GeSi3C3Sn (R3m)

The starting structure is that of SiC (F-43m), with 1/4 of the C replaced by Ge and 1/4 of the Si replaced by Sn in one ordered arrangement.

How was it computed?
We optimised the atoms and lattice with plane-wave PBEsol in VASP, keeping the symmetry. For comparison we relaxed it with the machine-learned potential PET-OMAD-S.

Computing times, on virtual CPUs of a shared server
Method | k-points | One run
PBEsol (VASP) | 12×12×12 | 3.6 min on 2 CPUs
TPSS (VASP) | 12×12×12 | 4.9 min on 4 CPUs
PET-OMAD-S | n/a | under 1 s on 1 CPU
One run is the wall time to compute the 8-atom cell from scratch, at fixed geometry with those k-points, plus any analysis of its bands, orbitals and charges, which differs between methods.

The density of states is a broadened average over interpolated bands, and can be 20% or more from the value at the Fermi level itself. The formation energy's elemental references include diamond-cubic C.

Where are the atoms?
data_GeSi3C3Sn
_symmetry_space_group_name_H-M 'R3m'
_symmetry_Int_Tables_number 160
_cell_length_a 3.335
_cell_length_b 3.335
_cell_length_c 34.52
_cell_angle_alpha 90
_cell_angle_beta 90
_cell_angle_gamma 120
loop_
_atom_site_label
_atom_site_fract_x
_atom_site_fract_y
_atom_site_fract_z
C1 0 0 0.0017
C2 0 0 0.7572
C3 0 0 0.4941
Si1 0 0 0.8108
Si2 0 0 0.5487
Si3 0 0 0.3202
Ge1 0 0 0.2512
Sn1 0 0 0.0662

What does the calculation predict?
Formation energy (eV/atom): PBEsol gives 0.360, PET-OMAD-S gives 0.341
Volume per atom (Å³): PBEsol gives 13.86, PET-OMAD-S gives 13.94
Bulk modulus (GPa): PET-OMAD-S gives 138
Density of states at E_F (states/eV per atom): PBEsol gives 0.14

It has no band gap in PBEsol.

What is known of its stability?
At 0 K, PET-OMAD-S finds no imaginary vibration in a supercell of 32 atoms. In PBEsol it is unstable against its elements.